Relaxed structures: Ca3MgN

Superlattices of Ca3MgN and Ca3MgC were built with (001) interfaces. Each has n planes of N and then n of C, and n was varied. Indices refer to the conventional cell of the ordered crystal (Pm-3m). Each stands free: its atoms and lattice relaxed, so the two kinds of layer share one in-plane lattice. The two pure crystals are given unstrained, in the same structure.

Ca3MgN (Pm-3m), relaxed in PBEsol:
{"group": "Pm-3m", "cell": {"a": 4.952}, "sites": [["Ca", "3c", 0, 0.5, 0.5], ["Mg", "1a", 0, 0, 0], ["N", "1b", 0.5, 0.5, 0.5]]}

Ca3MgN (Pm-3m), relaxed in HSE06:
{"group": "Pm-3m", "cell": {"a": 5.008}, "sites": [["Ca", "3c", 0, 0.5, 0.5], ["Mg", "1a", 0, 0, 0], ["N", "1b", 0.5, 0.5, 0.5]]}

Ca6Mg2CN (P4/mmm), 1 + 1 superlattice, relaxed in PBEsol:
{"group": "P4/mmm", "cell": {"a": 5.036, "c": 10.031}, "sites": [["C", "1c", 0.5, 0.5, 0], ["Ca", "2e", 0, 0.5, 0.5], ["Ca", "2f", 0, 0.5, 0], ["Ca", "2h", 0.5, 0.5, 0.2555], ["Mg", "2g", 0, 0, 0.2489], ["N", "1d", 0.5, 0.5, 0.5]]}

Ca6Mg2CN (P4/mmm), 1 + 1 superlattice, relaxed in HSE06:
{"group": "P4/mmm", "cell": {"a": 5.1, "c": 10.156}, "sites": [["C", "1c", 0.5, 0.5, 0], ["Ca", "2e", 0, 0.5, 0.5], ["Ca", "2f", 0, 0.5, 0], ["Ca", "2h", 0.5, 0.5, 0.2558], ["Mg", "2g", 0, 0, 0.2491], ["N", "1d", 0.5, 0.5, 0.5]]}

Ca6Mg2CN (P4/mmm), 2 + 2 superlattice, relaxed in r2SCAN:
{"group": "P4/mmm", "cell": {"a": 5.092, "c": 20.268}, "sites": [["C", "2h", 0.5, 0.5, 0.1268], ["Ca", "1c", 0.5, 0.5, 0], ["Ca", "1d", 0.5, 0.5, 0.5], ["Ca", "2h", 0.5, 0.5, 0.2567], ["Ca", "4i", 0, 0.5, 0.1292], ["Ca", "4i", 0, 0.5, 0.3785], ["Mg", "1a", 0, 0, 0], ["Mg", "1b", 0, 0, 0.5], ["Mg", "2g", 0, 0, 0.2544], ["N", "2h", 0.5, 0.5, 0.3775]]}

Ca6Mg2CN (P4/mmm), 2 + 2 superlattice, relaxed in PBEsol:
{"group": "P4/mmm", "cell": {"a": 5.037, "c": 20.062}, "sites": [["C", "2h", 0.5, 0.5, 0.1269], ["Ca", "1c", 0.5, 0.5, 0], ["Ca", "1d", 0.5, 0.5, 0.5], ["Ca", "2h", 0.5, 0.5, 0.256], ["Ca", "4i", 0, 0.5, 0.1288], ["Ca", "4i", 0, 0.5, 0.3781], ["Mg", "1a", 0, 0, 0], ["Mg", "1b", 0, 0, 0.5], ["Mg", "2g", 0, 0, 0.254], ["N", "2h", 0.5, 0.5, 0.3774]]}

Ca6Mg2CN (P4/mmm), 2 + 2 superlattice, relaxed in HSE06:
{"group": "P4/mmm", "cell": {"a": 5.102, "c": 20.302}, "sites": [["C", "2h", 0.5, 0.5, 0.1264], ["Ca", "1c", 0.5, 0.5, 0], ["Ca", "1d", 0.5, 0.5, 0.5], ["Ca", "2h", 0.5, 0.5, 0.2569], ["Ca", "4i", 0, 0.5, 0.1296], ["Ca", "4i", 0, 0.5, 0.3787], ["Mg", "1a", 0, 0, 0], ["Mg", "1b", 0, 0, 0.5], ["Mg", "2g", 0, 0, 0.2552], ["N", "2h", 0.5, 0.5, 0.3775]]}

Ca3MgC (Pm-3m), relaxed in PBEsol:
{"group": "Pm-3m", "cell": {"a": 5.107}, "sites": [["C", "1b", 0.5, 0.5, 0.5], ["Ca", "3c", 0, 0.5, 0.5], ["Mg", "1a", 0, 0, 0]]}

Ca3MgC (Pm-3m), relaxed in HSE06:
{"group": "Pm-3m", "cell": {"a": 5.175}, "sites": [["C", "1b", 0.5, 0.5, 0.5], ["Ca", "3c", 0, 0.5, 0.5], ["Mg", "1a", 0, 0, 0]]}
